Relaxed structures: Cd3Se2Te

Biaxial strain was applied to Cd3Se2Te in the (010) plane. Positive strain is tensile. Indices refer to the conventional cell of the ordered crystal (P21). On the hexagonal axes of the simpler crystal in which Se and Te aren't told apart, (010) is of the type {0001}. The atoms and the rest of the lattice relaxed, so that the only stress is the imposed one.

Cd3Se2Te (Cmc21), relaxed in PBEsol (VASP):
{"group": "Cmc2_1", "cell": {"a": 4.401, "b": 22.859, "c": 7.187}, "sites": [["Cd", "4a", 0, 0.1047, 0.4909], ["Cd", "4a", 0, 0.2157, 0.0176], ["Cd", "4a", 0, 0.4454, 0.4911], ["Se", "4a", 0, 0.1053, 0.122], ["Se", "4a", 0, 0.4462, 0.1208], ["Te", "4a", 0, 0.2191, 0.6299]]}

Cd3Se2Te (Cmc21), -2% biaxial strain in the (010) plane, relaxed in PBEsol (VASP):
{"group": "P2_1", "cell": {"a": 4.313, "b": 7.311, "c": 11.406, "beta": 100.88}, "sites": [["Cd", "2a", 0.1049, 0.0131, 0.2096], ["Cd", "2a", 0.2156, 0.485, 0.4308], ["Cd", "2a", 0.4455, 0.0143, 0.8906], ["Se", "2a", 0.1045, 0.3742, 0.2095], ["Se", "2a", 0.4461, 0.3765, 0.8925], ["Te", "2a", 0.2188, 0.8644, 0.4377]]}

Cd3Se2Te (Cmc21), -1% biaxial strain in the (010) plane, relaxed in PBEsol (VASP):
{"group": "P2_1", "cell": {"a": 4.357, "b": 7.248, "c": 11.523, "beta": 100.88}, "sites": [["Cd", "2a", 0.1048, 0.0111, 0.2094], ["Cd", "2a", 0.2156, 0.4837, 0.4311], ["Cd", "2a", 0.4451, 0.0115, 0.8907], ["Se", "2a", 0.1051, 0.3761, 0.21], ["Se", "2a", 0.4461, 0.3778, 0.8925], ["Te", "2a", 0.219, 0.8673, 0.4379]]}

Cd3Se2Te (Cmc21), +1% biaxial strain in the (010) plane, relaxed in PBEsol (VASP):
{"group": "P2_1", "cell": {"a": 4.445, "b": 7.125, "c": 11.756, "beta": 100.88}, "sites": [["Cd", "2a", 0.1043, 0.0071, 0.2092], ["Cd", "2a", 0.2151, 0.481, 0.4315], ["Cd", "2a", 0.4454, 0.0063, 0.8909], ["Se", "2a", 0.1054, 0.3798, 0.211], ["Se", "2a", 0.4464, 0.3806, 0.8925], ["Te", "2a", 0.2198, 0.8728, 0.4384]]}

Cd3Se2Te (Cmc21), +2% biaxial strain in the (010) plane, relaxed in PBEsol (VASP):
{"group": "P2_1", "cell": {"a": 4.489, "b": 7.063, "c": 11.872, "beta": 100.88}, "sites": [["Cd", "2a", 0.1041, 0.0053, 0.2091], ["Cd", "2a", 0.2152, 0.4795, 0.4317], ["Cd", "2a", 0.4454, 0.0038, 0.891], ["Se", "2a", 0.1056, 0.3817, 0.2113], ["Se", "2a", 0.4465, 0.3819, 0.8925], ["Te", "2a", 0.2198, 0.8754, 0.4385]]}

Cd3Se2Te (Cmc21), +2% biaxial strain in the (010) plane, other dimensions held, relaxed in PBEsol (VASP):
{"group": "P2_1", "cell": {"a": 4.489, "b": 7.187, "c": 11.872, "beta": 100.88}, "sites": [["Cd", "2a", 0.1044, 0.007, 0.2094], ["Cd", "2a", 0.2154, 0.482, 0.4318], ["Cd", "2a", 0.4454, 0.0055, 0.8911], ["Se", "2a", 0.1057, 0.3797, 0.2114], ["Se", "2a", 0.4464, 0.3802, 0.8925], ["Te", "2a", 0.2198, 0.8732, 0.4387]]}
